Relaxed structures: Rh4Bi4Se3S

A uniaxial stress strained Rh4Bi4Se3S along [11-20]. Positive strain is tensile. Indices refer to the conventional cell of the ordered crystal (R3). On the cubic axes of the simpler crystal in which S and Se aren't told apart, [11-20] is of the type <110>. The atoms and the rest of the lattice relaxed, so that the only stress is the imposed one.

Rh4Bi4Se3S (R3), relaxed in r2SCAN:
{"group": "R3", "cell": {"a": 8.89, "c": 10.973}, "sites": [["Bi", "3a", 0, 0, 0.3749], ["Bi", "9b", 0.0877, 0.4139, 0.5428], ["Rh", "3a", 0, 0, 0.0136], ["Rh", "9b", 0.1607, 0.8133, 0.3282], ["S", "3a", 0, 0, 0.619], ["Se", "9b", 0.0854, 0.671, 0.7931]]}

Rh4Bi4Se3S (R3), relaxed in HISS+SOC:
{"group": "R3", "cell": {"a": 8.815, "c": 10.881}, "sites": [["Bi", "3a", 0, 0, 0.3753], ["Bi", "9b", 0.0872, 0.4143, 0.5426], ["Rh", "3a", 0, 0, 0.0135], ["Rh", "9b", 0.1606, 0.8137, 0.3284], ["S", "3a", 0, 0, 0.6183], ["Se", "9b", 0.0859, 0.672, 0.7934]]}

Rh4Bi4Se3S (R3), -0.8% uniaxial strain along [11-20], relaxed in r2SCAN:
12
Lattice="4.4097 2.5735 -3.6692 0.0001 -5.1389 -3.6634 -4.4096 2.5736 -3.669" pbc="T T T"
Rh -0.116 -2.457 -7.277
Rh 2.168 1.136 -7.279
Rh -2.052 1.336 -7.279
S 0.002 0.001 -6.808
Bi 2.213 -2.512 -5.962
Bi -3.259 -0.673 -5.971
Bi 1.048 3.197 -5.974
Se -1.128 -3.225 -5.055
Se 3.332 0.63 -5.06
Se -2.206 2.609 -5.068
Bi -0.001 0.009 -4.127
Rh 0 -0.001 -0.15

Rh4Bi4Se3S (R3), -0.8% uniaxial strain along [11-20], relaxed in PBEsol:
12
Lattice="4.3627 2.5473 -3.6409 0 -5.0849 -3.6341 -4.3625 2.5472 -3.6407" pbc="T T T"
Rh -0.139 -2.404 -7.206
Rh 2.136 1.091 -7.21
Rh -1.996 1.332 -7.209
S 0.003 0 -6.764
Bi 2.191 -2.469 -5.918
Bi -3.21 -0.675 -5.929
Bi 1.022 3.157 -5.933
Se -1.108 -3.184 -5.013
Se 3.286 0.628 -5.019
Se -2.18 2.572 -5.028
Bi -0.001 0.011 -4.081
Rh -0.001 -0.001 -0.182

Rh4Bi4Se3S (R3), -0.8% uniaxial strain along [11-20], relaxed in HISS+SOC:
12
Lattice="4.3722 2.5516 -3.6375 0 -5.0955 -3.6321 -4.372 2.5515 -3.6373" pbc="T T T"
Rh -0.114 -2.44 -7.216
Rh 2.151 1.128 -7.218
Rh -2.038 1.325 -7.217
S 0.002 0 -6.74
Bi 2.194 -2.497 -5.909
Bi -3.237 -0.664 -5.918
Bi 1.045 3.172 -5.921
Se -1.124 -3.202 -5.014
Se 3.309 0.621 -5.018
Se -2.187 2.594 -5.027
Bi -0.001 0.009 -4.095
Rh 0.001 -0.001 -0.148

Rh4Bi4Se3S (R3), +0.8% uniaxial strain along [11-20], relaxed in r2SCAN:
12
Lattice="4.4808 2.5591 -3.6464 0 -5.1264 -3.6521 -4.4808 2.5591 -3.6464" pbc="T T T"
Rh -0.114 -2.459 -7.242
Rh 2.206 1.123 -7.239
Rh -2.091 1.322 -7.24
S -0.003 -0.001 -6.778
Bi 2.246 -2.512 -5.95
Bi -3.321 -0.677 -5.94
Bi 1.074 3.177 -5.937
Se -1.154 -3.222 -5.036
Se 3.394 0.617 -5.031
Se -2.237 2.591 -5.024
Bi 0.001 -0.009 -4.102
Rh -0.001 0.001 -0.149

Rh4Bi4Se3S (R3), +0.8% uniaxial strain along [11-20], relaxed in PBEsol:
12
Lattice="4.433 2.5311 -3.6162 0 -5.0717 -3.6229 -4.4329 2.531 -3.6161" pbc="T T T"
Rh -0.138 -2.408 -7.17
Rh 2.171 1.075 -7.166
Rh -2.033 1.315 -7.167
S -0.002 -0.001 -6.733
Bi 2.224 -2.468 -5.907
Bi -3.272 -0.68 -5.897
Bi 1.047 3.135 -5.893
Se -1.134 -3.181 -4.994
Se 3.347 0.614 -4.989
Se -2.211 2.552 -4.98
Bi 0.001 -0.01 -4.053
Rh 0 0.001 -0.182

Rh4Bi4Se3S (R3), +0.8% uniaxial strain along [11-20], relaxed in HISS+SOC:
12
Lattice="4.4427 2.5381 -3.6167 -0.0001 -5.0835 -3.6219 -4.4426 2.538 -3.6167" pbc="T T T"
Rh -0.113 -2.442 -7.184
Rh 2.19 1.117 -7.182
Rh -2.076 1.313 -7.183
S -0.002 0 -6.714
Bi 2.227 -2.497 -5.899
Bi -3.298 -0.668 -5.89
Bi 1.069 3.154 -5.887
Se -1.15 -3.199 -4.997
Se 3.371 0.61 -4.993
Se -2.219 2.577 -4.985
Bi 0.001 -0.008 -4.073
Rh -0.001 0.001 -0.146

Rh4Bi4Se3S (R3), +1.6% uniaxial strain along [11-20], relaxed in r2SCAN:
12
Lattice="4.5165 2.5522 -3.6355 -0.0001 -5.1205 -3.6468 -4.5162 2.552 -3.6354" pbc="T T T"
Rh -0.113 -2.46 -7.225
Rh 2.226 1.116 -7.22
Rh -2.11 1.315 -7.221
S -0.005 -0.002 -6.763
Bi 2.263 -2.512 -5.944
Bi -3.352 -0.68 -5.926
Bi 1.086 3.167 -5.92
Se -1.167 -3.221 -5.028
Se 3.425 0.612 -5.018
Se -2.253 2.582 -5.003
Bi 0.002 -0.017 -4.09
Rh -0.002 0.001 -0.148

Rh4Bi4Se3S (R3), +1.6% uniaxial strain along [11-20], relaxed in PBEsol:
12
Lattice="4.4684 2.5234 -3.6045 -0.0001 -5.0656 -3.6177 -4.4679 2.523 -3.6041" pbc="T T T"
Rh -0.137 -2.41 -7.153
Rh 2.19 1.067 -7.145
Rh -2.051 1.306 -7.146
S -0.005 -0.002 -6.718
Bi 2.241 -2.468 -5.902
Bi -3.303 -0.683 -5.881
Bi 1.06 3.124 -5.874
Se -1.147 -3.179 -4.985
Se 3.378 0.607 -4.974
Se -2.226 2.542 -4.957
Bi 0.002 -0.02 -4.04
Rh 0 0.002 -0.182

Rh4Bi4Se3S (R3), +1.6% uniaxial strain along [11-20], relaxed in HISS+SOC:
12
Lattice="4.4781 2.5318 -3.6069 -0.0001 -5.0779 -3.617 -4.4777 2.5314 -3.6066" pbc="T T T"
Rh -0.112 -2.444 -7.168
Rh 2.211 1.111 -7.164
Rh -2.095 1.306 -7.166
S -0.003 -0.001 -6.701
Bi 2.244 -2.497 -5.894
Bi -3.328 -0.67 -5.877
Bi 1.082 3.145 -5.871
Se -1.163 -3.198 -4.989
Se 3.402 0.604 -4.981
Se -2.235 2.568 -4.965
Bi 0.002 -0.016 -4.062
Rh -0.002 0.001 -0.145

Rh4Bi4Se3S (R3), +1.6% uniaxial strain along [11-20], other dimensions held, relaxed in r2SCAN:
12
Lattice="4.5163 2.5664 -3.6583 0 -5.1329 -3.6583 -4.5163 2.5664 -3.6583" pbc="T T T"
Rh -0.111 -2.46 -7.261
Rh 2.226 1.134 -7.262
Rh -2.112 1.329 -7.262
S -0.004 0.006 -6.796
Bi 2.264 -2.514 -5.968
Bi -3.35 -0.672 -5.955
Bi 1.084 3.189 -5.954
Se -1.165 -3.226 -5.049
Se 3.422 0.621 -5.047
Se -2.254 2.601 -5.036
Bi 0.002 -0.009 -4.115
Rh -0.001 0.001 -0.145
